Tetragonal Ba2Sr2Cd4Si3Ge from first principles

Ba2Sr2Cd4Si3Ge was derived from BaSrMg2Si2 (P4mm) by replacing 25% of the Si by Ge in an ordered pattern, then replacing Mg by Cd.

How was it computed?
Our DFT code relaxed the cell in r2SCAN, with our DFT code's soft PAW datasets, plane waves to 500 eV, Gaussian smearing of 0.1 eV. A copy was also relaxed with the hybrid HSE06 (our DFT code), PBEsol (our DFT code) and the machine-learned potential PET-OMAD-S.

Computing times, on virtual CPUs of a shared AMD EPYC server
Method | k-points | One run
r2SCAN (our DFT code) | 5×5×5 | 82 s on 1 CPU
PBEsol (our DFT code) | 5×5×5 | 51 s on 1 CPU
r2SCAN+SOC (our DFT code) | 5×5×5 | 97 s on 2 CPUs
HSE06 (our DFT code) | 5×5×5 | 62 s on 8 CPUs
PET-OMAD-S | n/a | under 1 s on 1 CPU
One run is the wall time to compute the 12-atom cell from scratch, at fixed geometry with those k-points, plus any analysis of its bands, orbitals and charges, which differs between methods.

HSE06 tends to make a metal's bands too wide and its moments too large, so a GGA is often nearer to measurement. The density of states is a broadened average over interpolated bands, and can be 20% or more from the value at the Fermi level itself.

What does the calculation predict?
Property | r2SCAN | HSE06 | PBEsol | PET-OMAD-S
Formation energy (eV/atom) | −0.419 | −0.380 | −0.390 | −0.377
Volume per atom (Å³) | 27.38 | 27.42 | 26.23 | 26.31
Bulk modulus (GPa) | n/a | n/a | 43 | 41
Density of states within 0.4 eV of E_F (states/eV per atom) | 0.17 | 0.13 | 0.27 | n/a
Shear modulus (GPa) | n/a | n/a | 28 | 25
Debye temperature from elasticity (K) | n/a | n/a | 247 | 238
Highest phonon at Γ (cm⁻¹) | 234 | n/a | 233 | 233

It has no band gap in r2SCAN. It has none in HSE06 either. GAM in the program VASP disagrees on the formation energy, giving −0.017 eV/atom.

What is known of its stability?
At 0 K, r2SCAN finds no imaginary vibration at the zone centre.

Where are the atoms?
Tetragonal, I4mm (No. 107), with a = 6.503 Å, c = 15.535 Å
Cd 8c (0.251, 0.251, 0.3285)
Ge 2a (0, 0, 0.2156)
Si 2a (0, 0, 0.7193), 4b (0, 1/2, 0.4345)
Sr 4b (0, 1/2, 0.1679)
Ba 2a (0, 0, 0.9961), 2a (0, 0, 0.4963)